Monoclinic Hf4TiO10 from first principles

Hf4TiO10 was built from Hf4ZrO10 (C2/m; itself made from HfO2 by substitution) by replacing Zr by Ti.

Method
VASP relaxed the cell in PBEsol, with PBE PAW potentials (O, Ti_sv, Hf_pv), a 520 eV cutoff, Gaussian smearing of 0.02 eV. That geometry also served for r2SCAN (VASP). A copy was also relaxed with the machine-learned potential MACE-MPA-0.

Computing times, on virtual CPUs of a shared server
Method | k-points | One run
PBEsol (VASP) | 7×7×7 | 4.4 min on 4 CPUs
r2SCAN (VASP) | 7×7×7 | 5.8 min on 8 CPUs
MACE-MPA-0 | n/a | under 1 s on 1 CPU
One run is the wall time to compute the 15-atom cell from scratch, at fixed geometry with those k-points, plus any analysis of its bands, orbitals and charges, which differs between methods.

A machine-learned potential finds that this structure, once disturbed, distorts and gains at least 101 meV per atom.

Properties
Property | PBEsol | MACE-MPA-0 | r2SCAN
Band gap (eV) | 1.85 | n/a | 2.25
Formation energy (eV/atom) | −3.464 | −3.504 | n/a
Volume per atom (Å³) | 10.28 | 10.60 | n/a
Bulk modulus (GPa) | n/a | 247 | n/a

In PBEsol the gap is indirect; the valence edge is mainly O p; the conduction edge is mainly Ti d.

Stability
At 0 K, MACE-MPA-0 finds it unstable, with imaginary vibration at the zone centre (down to 146i cm⁻¹).

Structure
The crystal is monoclinic (C2/m). Its primitive cell in fractional coordinates:
a, b, c = 3.529, 6.093, 7.863 Å; α, β, γ = 74.83°, 102.97°, 106.84°
O 0.9013 0.4554 0.3471
O 0.0987 0.5446 0.6529
O 0.3043 0.6577 0.951
O 0.5032 0.7629 0.2434
O 0.6994 0.8476 0.5513
O 0.9027 0.9479 0.8574
O 0.0973 0.0521 0.1426
O 0.3006 0.1524 0.4487
O 0.4968 0.2371 0.7566
O 0.6957 0.3423 0.049
Ti 0.5 0 0
Hf 0.7014 0.6006 0.8023
Hf 0.0991 0.8038 0.3943
Hf 0.9009 0.1962 0.6057
Hf 0.2986 0.3994 0.1977

Hf has 8 O at 2.14 to 2.22 Å; Ti has 8 O at 2.07 to 2.13 Å.